Relaxed structures: MgZnO2

In MgZnO2, a fraction x of the Mg atoms was replaced by Cd. Every composition used one cell of 12 atoms with 3 of these sites, and the atoms and the lattice relaxed.

Mg2CdZn3O6 (Cm), relaxed in PBEsol:
{"group": "Cm", "cell": {"a": 5.678, "b": 9.861, "c": 5.651, "beta": 109.48}, "sites": [["Cd", "2a", 0.4992, 0, 0.5059], ["Mg", "4b", 0.0001, 0.1657, 0.5013], ["O", "2a", 0.3702, 0, 0.0956], ["O", "2a", 0.4021, 0.5, 0.632], ["O", "4b", 0.3632, 0.1817, 0.6313], ["O", "4b", 0.3752, 0.3351, 0.1274], ["Zn", "2a", 0.4993, 0.5, 0.9988], ["Zn", "4b", 0.0012, 0.3291, 0.9988]]}
